Relaxed structures: Ti12O23Cl

A second Cl atom was put on O sites at different distances from the first, in Cl-doped TiO2. All runs used one cell of 36 atoms, in which the atoms and the lattice relaxed.

Ti12O23Cl (Fmm2), relaxed in PBEsol:
{"group": "Fmm2", "cell": {"a": 11.338, "b": 12.604, "c": 12.149}, "sites": [["Cl", "4a", 0, 0, 0.8132], ["O", "4a", 0, 0, 0.5183], ["O", "8c", 0, 0.1653, 0.342], ["O", "8c", 0, 0.1759, 0.6636], ["O", "8c", 0, 0.1795, 0.9909], ["O", "8d", 0.1608, 0, 0.0102], ["O", "8d", 0.1759, 0, 0.3268], ["O", "16e", 0.1653, 0.1798, 0.842], ["O", "16e", 0.1683, 0.1699, 0.4904], ["O", "16e", 0.1687, 0.1602, 0.1676], ["Ti", "8c", 0, 0.144, 0.5184], ["Ti", "8c", 0, 0.1813, 0.8097], ["Ti", "16e", 0.1652, 0.1434, 0.021], ["Ti", "16e", 0.1741, 0.1424, 0.3155]]}

Ti12O23Cl (Fmm2), relaxed in r2SCAN:
{"group": "Fmm2", "cell": {"a": 11.329, "b": 12.697, "c": 12.188}, "sites": [["Cl", "4a", 0, 0, 0.8089], ["O", "4a", 0, 0, 0.5197], ["O", "8c", 0, 0.166, 0.342], ["O", "8c", 0, 0.1769, 0.6634], ["O", "8c", 0, 0.1793, 0.9908], ["O", "8d", 0.1599, 0, 0.0109], ["O", "8d", 0.1758, 0, 0.326], ["O", "16e", 0.1653, 0.1798, 0.8423], ["O", "16e", 0.1684, 0.1688, 0.4901], ["O", "16e", 0.1691, 0.1597, 0.1676], ["Ti", "8c", 0, 0.1432, 0.5193], ["Ti", "8c", 0, 0.1812, 0.8095], ["Ti", "16e", 0.1651, 0.1424, 0.0216], ["Ti", "16e", 0.1743, 0.1415, 0.3152]]}

Ti6O11Cl (Cm), close pair, spin-polarized, relaxed in PBEsol:
{"group": "Cm", "cell": {"a": 12.529, "b": 11.385, "c": 8.841, "beta": 134.87}, "sites": [["Cl", "2a", 0.3315, 0.5, 0.9977], ["Cl", "2a", 0.333, 0.5, 0.3352], ["O", "2a", 0.0003, 0.5, 0.9945], ["O", "2a", 0.1816, 0, 0.3601], ["O", "2a", 0.1817, 0, 0.6697], ["O", "2a", 0.3045, 0.5, 0.6381], ["O", "2a", 0.4972, 0, 0.3304], ["O", "2a", 0.4995, 0, 0.6711], ["O", "4b", 0.0115, 0.1651, 0.0005], ["O", "4b", 0.0118, 0.1654, 0.6899], ["O", "4b", 0.0264, 0.1653, 0.3598], ["O", "4b", 0.1552, 0.3333, 0.3402], ["O", "4b", 0.1553, 0.3333, 0.6368], ["O", "4b", 0.3199, 0.1701, 0.6531], ["O", "4b", 0.3257, 0.1781, 0.3183], ["O", "4b", 0.3259, 0.178, 0.9998], ["Ti", "2a", 0.029, 0, 0.3623], ["Ti", "2a", 0.1278, 0.5, 0.643], ["Ti", "2a", 0.1278, 0.5, 0.2789], ["Ti", "2a", 0.3743, 0, 0.7075], ["Ti", "4b", 0.1692, 0.1743, 0.715], ["Ti", "4b", 0.1693, 0.1743, 0.2902], ["Ti", "4b", 0.3796, 0.3351, 0.7132], ["Ti", "4b", 0.456, 0.1773, 0.2892]]}

Ti6O11Cl (Cm), far pair, relaxed in PBEsol:
{"group": "Cm", "cell": {"a": 12.146, "b": 11.722, "c": 8.652, "beta": 133.98}, "sites": [["Cl", "2a", 0.3591, 0.5, 0.7597], ["Cl", "2a", 0.4778, 0, 0.9958], ["O", "2a", 0.0112, 0.5, 0.3604], ["O", "2a", 0.1576, 0, 0.6446], ["O", "2a", 0.169, 0, 0.3107], ["O", "2a", 0.1911, 0, 0.9983], ["O", "2a", 0.3413, 0.5, 0.3802], ["O", "2a", 0.4793, 0, 0.6388], ["O", "4b", 0.1691, 0.3164, 0.6741], ["O", "4b", 0.1785, 0.3438, 0.0024], ["O", "4b", 0.1891, 0.335, 0.3653], ["O", "4b", 0.3267, 0.17, 0.3342], ["O", "4b", 0.3268, 0.1579, 0.6282], ["O", "4b", 0.485, 0.3315, 0.6613], ["O", "4b", 0.4903, 0.3011, 0.9965], ["O", "4b", 0.4944, 0.3355, 0.3196], ["Ti", "2a", 0.0456, 0, 0.7036], ["Ti", "2a", 0.1528, 0.5, 0.3534], ["Ti", "2a", 0.2946, 0, 0.6199], ["Ti", "2a", 0.3282, 0, 0.2868], ["Ti", "4b", 0.0445, 0.3343, 0.7135], ["Ti", "4b", 0.124, 0.1771, 0.2789], ["Ti", "4b", 0.332, 0.3045, 0.7039], ["Ti", "4b", 0.3359, 0.333, 0.296]]}

Ti6O11Cl (Cm), far pair, relaxed in r2SCAN:
{"group": "Cm", "cell": {"a": 12.185, "b": 11.732, "c": 8.689, "beta": 133.86}, "sites": [["Cl", "2a", 0.3582, 0.5, 0.7604], ["Cl", "2a", 0.4747, 0, 0.9954], ["O", "2a", 0.0111, 0.5, 0.3609], ["O", "2a", 0.1562, 0, 0.6427], ["O", "2a", 0.1699, 0, 0.3113], ["O", "2a", 0.1919, 0, 0.998], ["O", "2a", 0.3417, 0.5, 0.381], ["O", "2a", 0.4791, 0, 0.638], ["O", "4b", 0.1697, 0.315, 0.6751], ["O", "4b", 0.1793, 0.345, 0.0023], ["O", "4b", 0.1897, 0.3352, 0.3666], ["O", "4b", 0.3252, 0.1706, 0.3316], ["O", "4b", 0.327, 0.1578, 0.6276], ["O", "4b", 0.4855, 0.3312, 0.6632], ["O", "4b", 0.4902, 0.2993, 0.9972], ["O", "4b", 0.4939, 0.3357, 0.3184], ["Ti", "2a", 0.0467, 0, 0.7046], ["Ti", "2a", 0.1513, 0.5, 0.3523], ["Ti", "2a", 0.294, 0, 0.6193], ["Ti", "2a", 0.3274, 0, 0.2847], ["Ti", "4b", 0.0463, 0.3344, 0.7152], ["Ti", "4b", 0.1233, 0.1779, 0.2778], ["Ti", "4b", 0.3333, 0.3035, 0.7064], ["Ti", "4b", 0.3356, 0.3333, 0.294]]}
